Trigonal HfZrMo4N6 from first principles

The starting structure is that of MoN (P6_3/mmc), with 1/6 of the Mo replaced by Hf and 1/6 of the Mo replaced by Zr in one ordered arrangement.

PBE: plane-wave DFT (VASP), gave the structure
PET-OMat-S: machine-learned potential, relaxed for itself

Computing times, on virtual CPUs of a shared server
Method | k-points | One run
PBE (VASP) | 8×8×8 | 4.1 min on 6 CPUs
rSCAN (VASP) | 8×8×8 | 4.7 min on 16 CPUs
PET-OMat-S | n/a | under 1 s on 1 CPU
One run is the wall time to compute the 12-atom cell from scratch, at fixed geometry with those k-points, plus any analysis of its bands, orbitals and charges, which differs between methods.

The density of states is a broadened average over interpolated bands, and can be 20% or more from the value at the Fermi level itself.

Property | PBE | PET-OMat-S
Formation energy (eV/atom) | −0.755 | −0.789
Volume per atom (Å³) | 10.75 | 10.76
Bulk modulus (GPa) | n/a | 291
Density of states within 0.4 eV of E_F (states/eV per atom) | 0.42 | n/a

It has no band gap in PBE, and the states at the Fermi level are mainly Mo d.

At 0 K, PET-OMat-S finds no imaginary vibration in a supercell of 48 atoms.

The crystal is trigonal, R3 (No. 146, hexagonal axes), with a = 5.076 Å, c = 17.336 Å. Its sites are N 9b (0.3329, 0.3291, 0.0843), 9b (0.3418, 0.0040, 0.2494); Zr 3a (0, 0, 0.3325); Mo 3a (0, 0, 0.9998), 3a (0, 0, 0.1666), 3a (0, 0, 0.6663), 3a (0, 0, 0.8334); Hf 3a (0, 0, 0.5005).